Relaxed structures: Rb2CdFCl3

Films of Rb2CdFCl3 were cut with (010) or (100) faces. Each has the bulk's composition, and bare surfaces. Indices refer to the conventional cell of the ordered crystal (Immm). The in-plane lattice was held at the bulk's, and all atoms relaxed.

Rb2CdFCl3 (Immm), relaxed in HSE06:
{"group": "Immm", "cell": {"a": 4.473, "b": 5.257, "c": 16.776}, "sites": [["Cd", "2a", 0, 0, 0], ["Cl", "2d", 0, 0.5, 0], ["Cl", "4i", 0, 0, 0.1576], ["F", "2b", 0, 0.5, 0.5], ["Rb", "4i", 0, 0, 0.356]]}

Rb2CdFCl3 (Immm), relaxed in PBEsol:
{"group": "Immm", "cell": {"a": 4.457, "b": 5.163, "c": 16.433}, "sites": [["Cd", "2a", 0, 0, 0], ["Cl", "2d", 0, 0.5, 0], ["Cl", "4i", 0, 0, 0.1587], ["F", "2b", 0, 0.5, 0.5], ["Rb", "4i", 0, 0, 0.3573]]}

Rb2CdFCl3 (Immm), relaxed in r2SCAN+D3(BJ)-ATM:
{"group": "Immm", "cell": {"a": 4.428, "b": 5.184, "c": 16.578}, "sites": [["Cd", "2a", 0, 0, 0], ["Cl", "2d", 0, 0.5, 0], ["Cl", "4i", 0, 0, 0.1593], ["F", "2b", 0, 0.5, 0.5], ["Rb", "4i", 0, 0, 0.3562]]}

The (010) surface of Rb2CdFCl3 (Immm), 12.9 Å film, relaxed in HSE06:
35
Lattice="16.7779 0 0 0 4.4737 0 0 0 23.3255" pbc="T T F"
Cl 0 0 6.28
Cl 5.829 2.237 6.409
Cl 10.949 2.237 6.409
Cd 8.389 2.237 6.464
F 8.389 0 6.566
Rb 2.443 2.237 6.709
Rb 14.335 2.237 6.709
Cd 0 0 8.936
F 0 2.237 8.855
Rb 6.057 0 8.965
Rb 10.721 0 8.965
Cl 2.638 0 9.073
Cl 14.14 0 9.073
Cl 8.389 2.237 9.099
Cl 0 0 11.663
F 8.389 0 11.663
Rb 2.462 2.237 11.663
Cl 5.708 2.237 11.663
Cd 8.389 2.237 11.663
Cl 11.07 2.237 11.663
Rb 14.316 2.237 11.663
Cl 8.389 2.237 14.227
Cl 2.638 0 14.253
Cl 14.14 0 14.253
Cd 0 0 14.39
Rb 6.057 0 14.36
Rb 10.721 0 14.36
F 0 2.237 14.471
Rb 2.443 2.237 16.616
Rb 14.335 2.237 16.616
F 8.389 0 16.759
Cl 5.829 2.237 16.917
Cd 8.389 2.237 16.862
Cl 10.949 2.237 16.917
Cl 0 0 17.045

The (010) surface of Rb2CdFCl3 (Immm), 12.9 Å film, relaxed in PBEsol:
35
Lattice="16.4326 0 0 0 4.4567 0 0 0 23.3255" pbc="T T F"
Cl 0 0 6.36
Cl 5.698 2.228 6.474
Cd 8.216 2.228 6.549
Cl 10.735 2.228 6.474
F 8.216 0 6.745
Rb 2.367 2.228 6.831
Rb 14.066 2.228 6.831
F 0 2.228 8.874
Cd 0 0 8.98
Rb 5.964 0 9.003
Rb 10.468 0 9.003
Cl 2.601 0 9.137
Cl 13.831 0 9.137
Cl 8.216 2.228 9.144
Cl 0 0 11.663
F 8.216 0 11.663
Rb 2.397 2.228 11.663
Cl 5.573 2.228 11.663
Cd 8.216 2.228 11.663
Cl 10.859 2.228 11.663
Rb 14.035 2.228 11.663
Cl 2.601 0 14.188
Cl 13.831 0 14.188
Cl 8.216 2.228 14.182
Cd 0 0 14.345
Rb 5.964 0 14.322
Rb 10.468 0 14.322
F 0 2.228 14.451
Rb 2.367 2.228 16.494
Rb 14.066 2.228 16.494
F 8.216 0 16.58
Cd 8.216 2.228 16.776
Cl 5.698 2.228 16.852
Cl 10.735 2.228 16.852
Cl 0 0 16.965

The (010) surface of Rb2CdFCl3 (Immm), 12.9 Å film, relaxed in r2SCAN:
35
Lattice="16.6722 0 0 0 4.4476 0 0 0 23.3255" pbc="T T F"
Cl 0 0 6.316
Cl 5.776 2.224 6.445
Cl 10.896 2.224 6.445
Cd 8.336 2.224 6.503
F 8.336 0 6.639
Rb 2.428 2.224 6.749
Rb 14.245 2.224 6.749
F 0 2.224 8.883
Cd 0 0 8.962
Rb 6.02 0 8.999
Rb 10.652 0 8.999
Cl 2.639 0 9.107
Cl 14.033 0 9.107
Cl 8.336 2.224 9.117
Cl 0 0 11.663
F 8.336 0 11.663
Rb 2.432 2.224 11.663
Cl 5.659 2.224 11.663
Cd 8.336 2.224 11.663
Cl 11.014 2.224 11.663
Rb 14.24 2.224 11.663
Cl 2.639 0 14.219
Cl 14.033 0 14.219
Cl 8.336 2.224 14.208
Rb 6.02 0 14.326
Rb 10.652 0 14.326
Cd 0 0 14.363
F 0 2.224 14.442
Rb 2.428 2.224 16.577
Rb 14.245 2.224 16.577
F 8.336 0 16.686
Cd 8.336 2.224 16.823
Cl 5.776 2.224 16.88
Cl 10.896 2.224 16.88
Cl 0 0 17.01

The (010) surface of Rb2CdFCl3 (Immm), 12.9 Å film, relaxed in r2SCAN+D3(BJ)-ATM:
35
Lattice="16.577 0 0 0 4.4284 0 0 0 23.3255" pbc="T T F"
Cl 0 0 6.333
Cl 5.728 2.214 6.474
Cd 8.288 2.214 6.512
Cl 10.849 2.214 6.474
F 8.288 0 6.633
Rb 2.422 2.214 6.768
Rb 14.155 2.214 6.768
F 0 2.214 8.904
Cd 0 0 8.975
Rb 5.976 0 9.025
Rb 10.601 0 9.025
Cl 2.636 0 9.125
Cl 13.941 0 9.125
Cl 8.288 2.214 9.123
Cl 0 0 11.663
F 8.288 0 11.663
Rb 2.413 2.214 11.663
Cl 5.616 2.214 11.663
Cd 8.288 2.214 11.663
Cl 10.961 2.214 11.663
Rb 14.164 2.214 11.663
Cl 2.636 0 14.201
Cl 13.941 0 14.201
Cl 8.288 2.214 14.203
Rb 5.976 0 14.3
Rb 10.601 0 14.3
Cd 0 0 14.351
F 0 2.214 14.421
Rb 2.422 2.214 16.557
Rb 14.155 2.214 16.557
F 8.288 0 16.692
Cd 8.288 2.214 16.813
Cl 5.728 2.214 16.851
Cl 10.849 2.214 16.851
Cl 0 0 16.992

The (100) surface of Rb2CdFCl3 (Immm), 11.1 Å film, relaxed in HSE06:
35
Lattice="16.7779 0 0 0 5.2572 0 0 0 21.9123" pbc="T T F"
Cl 8.389 0 6.166
Cl 5.827 2.629 6.447
Cl 10.951 2.629 6.447
F 0 0 6.58
Rb 2.437 2.629 6.61
Cd 8.389 2.629 6.558
Rb 14.341 2.629 6.61
Rb 6.08 0 8.572
Rb 10.698 0 8.572
Cd 0 0 8.726
Cl 2.7 0 8.67
Cl 14.078 0 8.67
F 8.389 2.629 8.745
Cl 0 2.629 8.785
F 0 0 10.956
Cl 8.389 0 10.956
Rb 2.503 2.629 10.956
Cl 5.752 2.629 10.956
Cd 8.389 2.629 10.956
Cl 11.026 2.629 10.956
Rb 14.275 2.629 10.956
Cl 0 2.629 13.128
Cd 0 0 13.186
Cl 2.7 0 13.242
Cl 14.078 0 13.242
F 8.389 2.629 13.167
Rb 6.08 0 13.341
Rb 10.698 0 13.341
F 0 0 15.332
Rb 2.437 2.629 15.302
Rb 14.341 2.629 15.302
Cd 8.389 2.629 15.355
Cl 5.827 2.629 15.465
Cl 10.951 2.629 15.465
Cl 8.389 0 15.747

The (100) surface of Rb2CdFCl3 (Immm), 11.1 Å film, relaxed in PBEsol:
35
Lattice="16.4326 0 0 0 5.1631 0 0 0 21.9123" pbc="T T F"
Cl 8.216 0 6.143
Cl 5.678 2.582 6.497
Cl 10.755 2.582 6.497
F 0 0 6.579
Cd 8.216 2.582 6.561
Rb 2.37 2.582 6.653
Rb 14.062 2.582 6.653
Rb 5.984 0 8.587
Rb 10.448 0 8.587
Cd 0 0 8.729
Cl 2.658 0 8.693
Cl 13.774 0 8.693
F 8.216 2.582 8.746
Cl 0 2.582 8.809
F 0 0 10.956
Cl 8.216 0 10.956
Rb 2.431 2.582 10.956
Cl 5.62 2.582 10.956
Cd 8.216 2.582 10.956
Cl 10.812 2.582 10.956
Rb 14.002 2.582 10.956
Cl 0 2.582 13.104
Cd 0 0 13.183
Cl 2.658 0 13.22
Cl 13.774 0 13.22
F 8.216 2.582 13.166
Rb 5.984 0 13.325
Rb 10.448 0 13.325
F 0 0 15.333
Rb 2.37 2.582 15.259
Rb 14.062 2.582 15.259
Cl 5.678 2.582 15.415
Cd 8.216 2.582 15.352
Cl 10.755 2.582 15.415
Cl 8.216 0 15.77

The (100) surface of Rb2CdFCl3 (Immm), 11.1 Å film, relaxed in r2SCAN:
35
Lattice="16.6722 0 0 0 5.2116 0 0 0 21.9123" pbc="T T F"
Cl 8.336 0 6.16
Cl 5.767 2.606 6.492
Cl 10.905 2.606 6.492
F 0 0 6.587
Rb 2.402 2.606 6.621
Cd 8.336 2.606 6.569
Rb 14.27 2.606 6.621
Rb 6.051 0 8.596
Rb 10.621 0 8.596
Cd 0 0 8.735
Cl 2.694 0 8.693
Cl 13.979 0 8.693
Cl 0 2.606 8.804
F 8.336 2.606 8.751
F 0 0 10.956
Cl 8.336 0 10.956
Rb 2.475 2.606 10.956
Cl 5.705 2.606 10.956
Cd 8.336 2.606 10.956
Cl 10.967 2.606 10.956
Rb 14.197 2.606 10.956
Cl 0 2.606 13.109
Cd 0 0 13.177
Cl 2.694 0 13.219
Cl 13.979 0 13.219
F 8.336 2.606 13.161
Rb 6.051 0 13.317
Rb 10.621 0 13.317
F 0 0 15.325
Rb 2.402 2.606 15.291
Cd 8.336 2.606 15.344
Rb 14.27 2.606 15.291
Cl 5.767 2.606 15.421
Cl 10.905 2.606 15.421
Cl 8.336 0 15.753

The (100) surface of Rb2CdFCl3 (Immm), 11.1 Å film, relaxed in r2SCAN+D3(BJ)-ATM:
35
Lattice="16.577 0 0 0 5.1842 0 0 0 21.9123" pbc="T T F"
Cl 8.288 0 6.158
Cl 5.718 2.592 6.515
Cl 10.859 2.592 6.515
F 0 0 6.589
Rb 2.383 2.592 6.629
Cd 8.288 2.592 6.576
Rb 14.194 2.592 6.629
Rb 6.014 0 8.609
Rb 10.563 0 8.609
Cd 0 0 8.741
Cl 2.688 0 8.707
Cl 13.889 0 8.707
Cl 0 2.592 8.817
F 8.288 2.592 8.756
F 0 0 10.956
Cl 8.288 0 10.956
Rb 2.462 2.592 10.956
Cl 5.664 2.592 10.956
Cd 8.288 2.592 10.956
Cl 10.913 2.592 10.956
Rb 14.115 2.592 10.956
Cl 0 2.592 13.096
Cd 0 0 13.171
Cl 2.688 0 13.205
Cl 13.889 0 13.205
F 8.288 2.592 13.157
Rb 6.014 0 13.303
Rb 10.563 0 13.303
F 0 0 15.323
Rb 2.383 2.592 15.283
Cd 8.288 2.592 15.336
Rb 14.194 2.592 15.283
Cl 5.718 2.592 15.397
Cl 10.859 2.592 15.397
Cl 8.288 0 15.754
